Relaxed structures: CuSbS2

Hydrostatic pressure was applied to CuSbS2. The atoms and the lattice relaxed at each pressure.

CuSbS2 (Pnma), at 1.5 GPa, relaxed in HSE06 (VASP):
{"group": "Pnma", "cell": {"a": 5.998, "b": 3.773, "c": 14.393}, "sites": [["Cu", "4c", 0.2489, 0.25, 0.8278], ["S", "4c", 0.1238, 0.75, 0.9063], ["S", "4c", 0.1323, 0.25, 0.6753], ["Sb", "4c", 0.2261, 0.75, 0.5621]]}

CuSbS2 (Pnma), at 1.5 GPa, relaxed in PBEsol (VASP):
{"group": "Pnma", "cell": {"a": 5.962, "b": 3.739, "c": 14.037}, "sites": [["Cu", "4c", 0.2471, 0.25, 0.8284], ["S", "4c", 0.1237, 0.25, 0.6772], ["S", "4c", 0.1242, 0.75, 0.9048], ["Sb", "4c", 0.2183, 0.75, 0.557]]}

CuSbS2 (Pnma), at 1.5 GPa, relaxed in r2SCAN (VASP):
{"group": "Pnma", "cell": {"a": 6.03, "b": 3.763, "c": 14.35}, "sites": [["Cu", "4c", 0.2473, 0.25, 0.8269], ["S", "4c", 0.1227, 0.75, 0.9023], ["S", "4c", 0.1235, 0.25, 0.6776], ["Sb", "4c", 0.2255, 0.75, 0.5626]]}

CuSbS2 (Pnma), at 3 GPa, relaxed in HSE06 (VASP):
{"group": "Pnma", "cell": {"a": 5.944, "b": 3.748, "c": 14.259}, "sites": [["Cu", "4c", 0.2475, 0.25, 0.8278], ["S", "4c", 0.1231, 0.75, 0.9071], ["S", "4c", 0.132, 0.25, 0.6751], ["Sb", "4c", 0.2221, 0.75, 0.5602]]}

CuSbS2 (Pnma), at 3 GPa, relaxed in PBEsol (VASP):
{"group": "Pnma", "cell": {"a": 5.918, "b": 3.715, "c": 13.955}, "sites": [["Cu", "4c", 0.2466, 0.25, 0.8284], ["S", "4c", 0.1237, 0.75, 0.9053], ["S", "4c", 0.1244, 0.25, 0.6771], ["Sb", "4c", 0.2157, 0.75, 0.5558]]}

CuSbS2 (Pnma), at 3 GPa, relaxed in r2SCAN (VASP):
{"group": "Pnma", "cell": {"a": 5.983, "b": 3.739, "c": 14.22}, "sites": [["Cu", "4c", 0.2462, 0.25, 0.8268], ["S", "4c", 0.1221, 0.75, 0.9032], ["S", "4c", 0.1235, 0.25, 0.6771], ["Sb", "4c", 0.2222, 0.75, 0.5606]]}

CuSbS2 (Pnma), at 4.5 GPa, relaxed in HSE06 (VASP):
{"group": "Pnma", "cell": {"a": 5.901, "b": 3.727, "c": 14.167}, "sites": [["Cu", "4c", 0.2466, 0.25, 0.8277], ["S", "4c", 0.1228, 0.75, 0.9076], ["S", "4c", 0.1321, 0.25, 0.6749], ["Sb", "4c", 0.2194, 0.75, 0.559]]}

CuSbS2 (Pnma), at 4.5 GPa, relaxed in PBEsol (VASP):
{"group": "Pnma", "cell": {"a": 5.877, "b": 3.694, "c": 13.884}, "sites": [["Cu", "4c", 0.2462, 0.25, 0.8283], ["S", "4c", 0.1233, 0.75, 0.9057], ["S", "4c", 0.1252, 0.25, 0.6769], ["Sb", "4c", 0.2134, 0.75, 0.5548]]}

CuSbS2 (Pnma), at 4.5 GPa, relaxed in r2SCAN (VASP):
{"group": "Pnma", "cell": {"a": 5.941, "b": 3.716, "c": 14.114}, "sites": [["Cu", "4c", 0.2452, 0.25, 0.8267], ["S", "4c", 0.1214, 0.75, 0.9038], ["S", "4c", 0.1236, 0.25, 0.6768], ["Sb", "4c", 0.2194, 0.75, 0.5589]]}
